Relaxed structures: KH2PO3S

One point defect at a time was put into KH2PO3S: H vacancy; O vacancy (next to 1 H). The perfect cell has 32 atoms. Its lattice was held, and the atoms relaxed.

KH2PO3S (Cm), relaxed in r2SCAN (VASP):
{"group": "Cm", "cell": {"a": 6.492, "b": 6.291, "c": 5.894, "beta": 109.33}, "sites": [["H", "4b", 0.4815, 0.3119, 0.8086], ["K", "2a", 0.1567, 0, 0.3908], ["O", "2a", 0.3946, 0.5, 0.9027], ["O", "4b", 0.043, 0.3045, 0.7273], ["P", "2a", 0.1551, 0.5, 0.8892], ["S", "2a", 0.1105, 0.5, 0.2035]]}

A neutral H vacancy in KH2PO3S (Cm), 32-atom cell, spin-polarized, relaxed in r2SCAN (VASP):
31
Lattice="3.747 6.1254 0 5.8943 -0.0017 -6.2911 -5.8943 0.0017 -6.2911" pbc="T T T"
O 2.879 3.319 -11.489
H 2.688 6.071 -11.369
K 1.149 3.903 -9.492
S 0.982 0.622 -9.397
P -0.956 0.959 -9.398
O -1.331 2.441 -9.407
O 4.553 2.448 -9.305
H 3.925 2.778 -8.522
O 4.206 0.238 -8.209
O -1.699 0.285 -8.182
O 3.082 3.301 -7.504
H 2.651 6.019 -7.435
K 2.033 0.909 -6.295
S 5.725 3.721 -6.281
P -2.296 4.003 -6.314
P 3.74 3.989 -6.312
O -2.459 5.526 -6.322
O 3.352 5.482 -6.268
K -3.914 0.998 -6.241
S -0.315 3.518 -6.137
H 2.674 6.059 -5.103
O 3.085 3.341 -5.01
O 4.22 0.292 -4.352
O -1.676 0.359 -4.374
H 3.734 2.987 -4.322
S 0.985 0.688 -3.152
P -0.96 0.956 -3.112
K 0.896 4.067 -3.097
H 3.754 3.018 -2.061
O 3.084 3.464 -1.407
H 2.678 6.029 -1.161

A neutral H vacancy in KH2PO3S (Cm), 32-atom cell, spin-polarized, relaxed in PBEsol (VASP):
31
Lattice="3.757 6.1236 0 5.907 0.0001 -6.2545 -5.907 -0.0001 -6.2545" pbc="T T T"
O 2.853 3.306 -11.409
H 2.697 6.022 -11.367
P -0.976 0.944 -9.36
O -1.36 2.448 -9.388
K 1.153 3.905 -9.409
S 0.979 0.645 -9.339
H 3.944 2.804 -8.431
O 4.203 0.225 -8.146
O -1.713 0.292 -8.123
O 3.126 3.301 -7.482
H 2.669 6.011 -7.356
K 2.006 0.952 -6.261
P -2.293 3.981 -6.266
P 3.763 3.993 -6.263
K -3.926 0.981 -6.2
S 5.763 3.779 -6.248
O 3.341 5.497 -6.235
S -0.3 3.606 -6.145
H 2.686 6.048 -5.109
O 3.116 3.337 -4.97
O -1.691 0.353 -4.356
O 4.218 0.271 -4.347
H 3.784 2.949 -4.25
S 0.993 0.649 -3.139
P -0.97 0.943 -3.085
K 0.902 4.072 -3.123
O -1.297 2.456 -2.975
H 3.774 3.013 -2.074
O 3.082 3.459 -1.41
H 2.689 5.992 -1.094
O 3.389 5.53 -0.014

A neutral O vacancy (next to 1 H) in KH2PO3S (Cm), 32-atom cell, relaxed in r2SCAN (VASP):
31
Lattice="3.747 6.1254 0 5.8943 -0.0017 -6.2911 -5.8943 0.0017 -6.2911" pbc="T T T"
H 2.681 6.008 -11.376
O -1.677 0.226 -10.633
S 0.987 0.705 -9.434
P -0.968 0.926 -9.402
O -1.435 2.384 -9.384
O 4.457 2.436 -9.356
K 0.841 4.041 -9.339
H 3.765 2.917 -8.26
O -1.656 0.215 -8.176
O 4.181 0.198 -8.244
H -2.16 2.873 -8.193
O 3.157 3.295 -7.472
O -2.747 3.226 -7.42
H 2.713 5.97 -7.434
K -3.917 0.898 -6.311
K 2.002 0.943 -6.271
S -0.061 3.731 -6.279
P -2.004 3.999 -6.261
P 3.86 3.993 -6.258
O -2.465 5.459 -6.271
O 3.449 5.469 -6.276
S 5.816 3.71 -6.233
H -2.563 3.415 -5.113
H 2.669 6.051 -5.096
O 3.136 3.341 -5.012
O -1.705 0.344 -4.412
H 3.734 2.949 -4.285
S 0.947 0.688 -3.15
P -1.009 0.99 -3.143
K 0.847 4.015 -3.133
H 2.649 5.99 -1.227

A neutral O vacancy (next to 1 H) in KH2PO3S (Cm), 32-atom cell, relaxed in PBEsol (VASP):
31
Lattice="3.757 6.1236 0 5.907 0.0001 -6.2545 -5.907 -0.0001 -6.2545" pbc="T T T"
H 2.706 5.994 -11.354
S 0.99 0.748 -9.385
P -0.978 0.915 -9.345
O -1.47 2.392 -9.314
O 4.438 2.438 -9.302
K 0.815 4.065 -9.287
H 3.81 2.865 -8.299
O 4.191 0.181 -8.184
H -2.136 2.837 -8.17
O -1.659 0.198 -8.119
O 3.161 3.285 -7.449
O -2.732 3.194 -7.35
H 2.74 5.935 -7.339
K -3.948 0.92 -6.277
K 1.983 0.966 -6.24
S 5.825 3.748 -6.191
S -0.029 3.792 -6.245
P -1.986 4 -6.213
P 3.852 3.973 -6.229
O -2.483 5.471 -6.241
O 3.425 5.475 -6.238
H 2.691 6.021 -5.111
O 3.133 3.332 -4.967
H -2.517 3.434 -5.022
O -1.71 0.339 -4.404
O 4.225 0.231 -4.338
H 3.748 2.933 -4.218
S 0.951 0.726 -3.134
P -1.016 0.971 -3.126
K 0.818 4.031 -3.11
H 2.676 5.963 -1.18
